Relaxed structures: GaBPAs

In strained GaBPAs, one Ga atom in 7 was replaced by Si, Zn or Sn. All runs used one cell of 28 atoms, in which the atoms and the lattice normal to the strained plane relaxed.

GaBPAs (R3m), under -1.2% of biaxial strain in the (0001) plane (on the ordered crystal's own axes), relaxed in PBEsol (Quantum ESPRESSO):
{"group": "R3m", "cell": {"a": 3.56, "c": 17.978}, "sites": [["As", "3a", 0, 0, 0.366], ["B", "3a", 0, 0, 0.9956], ["Ga", "3a", 0, 0, 0.5013], ["P", "3a", 0, 0, 0.8871]]}

GaBPAs (R3m), under -1.2% of biaxial strain in the (0001) plane (on the ordered crystal's own axes), relaxed in BEEF-vdW (VASP):
{"group": "R3m", "cell": {"a": 3.56, "c": 18.28}, "sites": [["As", "3a", 0, 0, 0.3659], ["B", "3a", 0, 0, 0.995], ["Ga", "3a", 0, 0, 0.5012], ["P", "3a", 0, 0, 0.8878]]}

Si substituting for Ga in GaBPAs (R3m), under -1.2% of biaxial strain in the (0001) plane (on the ordered crystal's own axes), 1 in 7, relaxed in PBEsol (Quantum ESPRESSO):
{"group": "R3", "cell": {"a": 9.42, "c": 17.994}, "sites": [["As", "3a", 0, 0, 0.9181], ["As", "9b", 0.0468, 0.8091, 0.5866], ["As", "9b", 0.1424, 0.4293, 0.9206], ["B", "3a", 0, 0, 0.2906], ["B", "9b", 0.0484, 0.8086, 0.9559], ["B", "9b", 0.1441, 0.4308, 0.2904], ["Ga", "9b", 0.0471, 0.8085, 0.4516], ["Ga", "9b", 0.1462, 0.4291, 0.7854], ["P", "3a", 0, 0, 0.3986], ["P", "9b", 0.0507, 0.8119, 0.064], ["P", "9b", 0.1455, 0.433, 0.3991], ["Si", "3a", 0, 0, 0.7816]]}

Si substituting for Ga in GaBPAs (R3m), under -1.2% of biaxial strain in the (0001) plane (on the ordered crystal's own axes), 1 in 7, relaxed in BEEF-vdW (VASP):
{"group": "R3", "cell": {"a": 9.42, "c": 18.306}, "sites": [["As", "3a", 0, 0, 0.918], ["As", "9b", 0.0469, 0.8091, 0.5867], ["As", "9b", 0.1424, 0.4293, 0.9206], ["B", "3a", 0, 0, 0.2913], ["B", "9b", 0.0485, 0.8087, 0.9567], ["B", "9b", 0.1441, 0.4308, 0.2911], ["Ga", "9b", 0.0474, 0.8087, 0.4517], ["Ga", "9b", 0.1462, 0.4289, 0.7855], ["P", "3a", 0, 0, 0.3978], ["P", "9b", 0.051, 0.8119, 0.0633], ["P", "9b", 0.1463, 0.434, 0.3984], ["Si", "3a", 0, 0, 0.7805]]}

Zn substituting for Ga in GaBPAs (R3m), under -1.2% of biaxial strain in the (0001) plane (on the ordered crystal's own axes), 1 in 7, relaxed in PBEsol (Quantum ESPRESSO):
{"group": "R3", "cell": {"a": 9.42, "c": 18.045}, "sites": [["As", "3a", 0, 0, 0.9193], ["As", "9b", 0.0483, 0.8095, 0.5863], ["As", "9b", 0.1429, 0.4279, 0.9194], ["B", "3a", 0, 0, 0.29], ["B", "9b", 0.0474, 0.8107, 0.9576], ["B", "9b", 0.1425, 0.428, 0.2902], ["Ga", "9b", 0.0513, 0.8106, 0.4511], ["Ga", "9b", 0.1412, 0.4259, 0.7843], ["P", "3a", 0, 0, 0.398], ["P", "9b", 0.0483, 0.8092, 0.0652], ["P", "9b", 0.1467, 0.4339, 0.3975], ["Zn", "3a", 0, 0, 0.7877]]}

Zn substituting for Ga in GaBPAs (R3m), under -1.2% of biaxial strain in the (0001) plane (on the ordered crystal's own axes), 1 in 7, relaxed in BEEF-vdW (VASP):
{"group": "R3", "cell": {"a": 9.42, "c": 18.363}, "sites": [["As", "3a", 0, 0, 0.9199], ["As", "9b", 0.0483, 0.8095, 0.5863], ["As", "9b", 0.1429, 0.4278, 0.9194], ["B", "3a", 0, 0, 0.2905], ["B", "9b", 0.0474, 0.8107, 0.9583], ["B", "9b", 0.1425, 0.4278, 0.2907], ["Ga", "9b", 0.0515, 0.8108, 0.4512], ["Ga", "9b", 0.1412, 0.4257, 0.7843], ["P", "3a", 0, 0, 0.3972], ["P", "9b", 0.0484, 0.8092, 0.0646], ["P", "9b", 0.1464, 0.4334, 0.3966], ["Zn", "3a", 0, 0, 0.7886]]}

Sn substituting for Ga in GaBPAs (R3m), under -1.2% of biaxial strain in the (0001) plane (on the ordered crystal's own axes), 1 in 7, relaxed in PBEsol (Quantum ESPRESSO):
{"group": "R3", "cell": {"a": 9.42, "c": 18.251}, "sites": [["As", "3a", 0, 0, 0.9287], ["As", "9b", 0.0482, 0.8098, 0.5864], ["As", "9b", 0.1438, 0.4287, 0.9191], ["B", "3a", 0, 0, 0.2899], ["B", "9b", 0.0481, 0.807, 0.9585], ["B", "9b", 0.1422, 0.4274, 0.2884], ["Ga", "9b", 0.0448, 0.8101, 0.4522], ["Ga", "9b", 0.1446, 0.4322, 0.7848], ["P", "3a", 0, 0, 0.3972], ["P", "9b", 0.0462, 0.8071, 0.0651], ["P", "9b", 0.1321, 0.4146, 0.3947], ["Sn", "3a", 0, 0, 0.7866]]}

Sn substituting for Ga in GaBPAs (R3m), under -1.2% of biaxial strain in the (0001) plane (on the ordered crystal's own axes), 1 in 7, relaxed in BEEF-vdW (VASP):
{"group": "R3", "cell": {"a": 9.42, "c": 18.603}, "sites": [["As", "3a", 0, 0, 0.9294], ["As", "9b", 0.0483, 0.8097, 0.5863], ["As", "9b", 0.1437, 0.4286, 0.9192], ["B", "3a", 0, 0, 0.2907], ["B", "9b", 0.0481, 0.8069, 0.9596], ["B", "9b", 0.1422, 0.4274, 0.289], ["Ga", "9b", 0.0456, 0.8104, 0.452], ["Ga", "9b", 0.1444, 0.4317, 0.7847], ["P", "3a", 0, 0, 0.3964], ["P", "9b", 0.0464, 0.8071, 0.0645], ["P", "9b", 0.1327, 0.4156, 0.3936], ["Sn", "3a", 0, 0, 0.7869]]}
